K2V2B2O7 (P-31c)

The starting structure is that of Na2Al2B2O7 (P-31c), with Al replaced by V, and Na replaced by K.

Method
VASP relaxed the atoms and the lattice in PBE+U, with PBE PAW potentials (B, O, K_sv, V_pv), a 520 eV cutoff, Gaussian smearing of 0.05 eV, U = 3.25 eV on V d and 5×5×1 k-points along the computed cell's own vectors. r2SCAN was run once at that geometry, with no U, from the same starting spins. The spins are collinear and spin–orbit coupling is left out, so no moment has an orbital part. An atom's moment is the part within a sphere round it, so the atoms' moments needn't add up to the cell's. In a test, such moments on V to Ni lay typically 0.2 to 0.4 μB from measured ordered moments. In a test, a search of spin orders like the one below ended with antiparallel spins for three in four known antiferromagnets, and with parallel ones for seven in eight ferromagnets.

Computing times, on virtual CPUs of a shared Intel Xeon server
Method | k-points | Work | Runs | Total CPU time
PBE+U (VASP) | 5×5×1 | 1 cell of 26 atoms, relaxed | 6 | 68 min
r2SCAN (VASP) | 5×5×1 | 1 cell of 26 atoms, fixed geometry | 1 | 34 min
A total includes any relaxation, mostly from another method's geometry, and further runs for band edges, spin states, other properties or references, whose cells and meshes can differ.

The PBE+U formation energy is against the pure elements, each relaxed by the same method but with no U on V. It includes the fitted corrections of Wang et al. (2021) that the Materials Project uses: −0.687 eV for each O and −1.700 eV for each V. In a test on known compounds, such values lay typically 0.05 eV per atom from measured enthalpies, and over 0.18 in one case of ten. It doesn't show whether the crystal is stable against other compounds.

Structure
The crystal is trigonal (P-31c). Its 26-atom cell in fractional coordinates:
a, b, c = 5.206, 5.206, 17.414 Å; α, β, γ = 90°, 90°, 120°
B 0.6667 0.3333 0.8888
B 0.3333 0.6667 0.3888
B 0.3333 0.6667 0.1112
B 0.6667 0.3333 0.6112
O 0.9436 0.5878 0.8894
O 0.4122 0.0564 0.6106
O 0.9436 0.3558 0.6106
O 0.3558 0.4122 0.3894
O 0.0564 0.6442 0.3894
O 0.6442 0.0564 0.8894
O 0.5878 0.6442 0.1106
O 0.0564 0.4122 0.1106
O 0.3558 0.9436 0.1106
O 0.6442 0.5878 0.6106
O 0.4122 0.3558 0.8894
O 0.5878 0.9436 0.3894
O 0.6667 0.3333 0.25
O 0.3333 0.6667 0.75
K 0 0 0.25
K 0 0 0.5
K 0 0 0
K 0 0 0.75
V 0.3333 0.6667 0.642
V 0.6667 0.3333 0.142
V 0.3333 0.6667 0.858
V 0.6667 0.3333 0.358

Spin moments in μB, in the same order of atoms:
PBE+U: −0.02 −0.02 0.02 0.02 0.01 −0.01 −0.01 0.01 0.01 0.01 −0.01 −0.01 −0.01 −0.01 0.01 0.01 0.00 0.00 0.00 0.00 0.00 0.00 1.86 1.86 −1.86 −1.86
r2SCAN: −0.02 −0.02 0.02 0.02 0.00 0.00 0.00 0.00 0.00 0.00 0.00 0.00 0.00 0.00 0.00 0.00 0.00 0.00 0.00 0.00 0.00 0.00 1.78 1.78 −1.78 −1.78

Results
Property | Method and value
Net spin moment of the 26-atom cell | PBE+U gives 0.00 μB, r2SCAN gives 0.00 μB
Formation energy | PBE+U gives −2.538 eV/atom
Volume | PBE+U gives 15.72 Å³ per atom

In PBE+U the state given has antiparallel spins that cancel, and a gap at the computed k-points. Its spins started with sizes of 3 μB on V. The crystal was first relaxed from a start with parallel spins, and two other patterns of signs were then tried at that geometry. The lower lay 15 meV per atom of V below the first state, so it was relaxed in its turn and is the one given. The first had parallel spins, with a net moment of 8.00 μB for this cell. An order that wasn't tried may lie lower. The relaxation kept the symmetry of the atoms and their starting spins. Any distortions of under 0.02 Å were then averaged out.